Relaxed structures: Pd2AgCu3

The Pd and Ag atoms of Pd2AgCu3 were arranged in different patterns on the sites that they share. All patterns used one cell of 12 atoms with 6 of these sites, and the atoms and the lattice relaxed.

Pd2AgCu3 (P4/mmm), relaxed in PBEsol:
{"group": "P4/mmm", "cell": {"a": 3.001, "c": 8.865}, "sites": [["Ag", "1b", 0, 0, 0.5], ["Cu", "1c", 0.5, 0.5, 0], ["Cu", "2h", 0.5, 0.5, 0.3251], ["Pd", "2g", 0, 0, 0.1642]]}

Pd2AgCu3 (I4/mmm), I4/mmm order with 67% unlike pairs, relaxed in PBEsol:
{"group": "I4/mmm", "cell": {"a": 4.228, "c": 17.829}, "sites": [["Ag", "4e", 0, 0, 0.1661], ["Cu", "4d", 0, 0.5, 0.25], ["Cu", "8g", 0, 0.5, 0.0814], ["Pd", "2a", 0, 0, 0], ["Pd", "2b", 0, 0, 0.5], ["Pd", "4e", 0, 0, 0.3344]]}

Pd2AgCu3 (I4/mmm), I4/mmm order with 56% unlike pairs, relaxed in r2SCAN:
{"group": "I4/mmm", "cell": {"a": 4.246, "c": 18.035}, "sites": [["Ag", "4e", 0, 0, 0.415], ["Cu", "4c", 0, 0.5, 0], ["Cu", "8g", 0, 0.5, 0.169], ["Pd", "4e", 0, 0, 0.0835], ["Pd", "4e", 0, 0, 0.2492]]}

Pd2AgCu3 (I4/mmm), I4/mmm order with 56% unlike pairs, relaxed in PBEsol:
{"group": "I4/mmm", "cell": {"a": 4.219, "c": 17.914}, "sites": [["Ag", "4e", 0, 0, 0.4151], ["Cu", "4c", 0, 0.5, 0], ["Cu", "8g", 0, 0.5, 0.1687], ["Pd", "4e", 0, 0, 0.0835], ["Pd", "4e", 0, 0, 0.2492]]}
